Relaxed structures: Hf2CN

One point defect at a time was put into Hf2CN: N-on-C antisite; Hf vacancy. The perfect cell has 52 atoms. Its lattice was held, and the atoms relaxed.

A neutral N-on-C antisite in Hf2CN (R-3m), 52-atom cell, relaxed in PBEsol:
{"group": "R-3", "cell": {"a": 11.622, "c": 15.795}, "sites": [["C", "18f", 0.0266, 0.5901, 0.6667], ["C", "18f", 0.0513, 0.1794, 0.3334], ["Hf", "6c", 0, 0, 0.2513], ["Hf", "18f", 0.0257, 0.5897, 0.4154], ["Hf", "18f", 0.0258, 0.5898, 0.918], ["Hf", "18f", 0.0508, 0.1793, 0.5843], ["Hf", "18f", 0.0518, 0.181, 0.0825], ["N", "3a", 0, 0, 0], ["N", "3b", 0, 0, 0.5], ["N", "18f", 0.0244, 0.5889, 0.1672], ["N", "18f", 0.051, 0.1787, 0.8338]]}

A neutral Hf vacancy in Hf2CN (R-3m), 52-atom cell, relaxed in PBEsol:
{"group": "R3", "cell": {"a": 11.622, "c": 15.795}, "sites": [["C", "3a", 0, 0, 0.7702], ["C", "9b", 0.0247, 0.5893, 0.4358], ["C", "9b", 0.0524, 0.1854, 0.1055], ["C", "9b", 0.1032, 0.3593, 0.4359], ["C", "9b", 0.1792, 0.1269, 0.4349], ["Hf", "3a", 0, 0, 0.5176], ["Hf", "9b", 0.0271, 0.5927, 0.1843], ["Hf", "9b", 0.0319, 0.5905, 0.6864], ["Hf", "9b", 0.0499, 0.1764, 0.855], ["Hf", "9b", 0.0522, 0.1804, 0.3525], ["Hf", "9b", 0.1016, 0.3611, 0.1857], ["Hf", "9b", 0.1074, 0.3648, 0.6875], ["Hf", "9b", 0.1764, 0.1263, 0.1824], ["Hf", "9b", 0.1795, 0.1285, 0.6878], ["N", "3a", 0, 0, 0.2685], ["N", "9b", 0.0248, 0.5889, 0.9359], ["N", "9b", 0.0516, 0.1787, 0.6026], ["N", "9b", 0.1015, 0.3575, 0.9367], ["N", "9b", 0.1887, 0.1352, 0.9321]]}
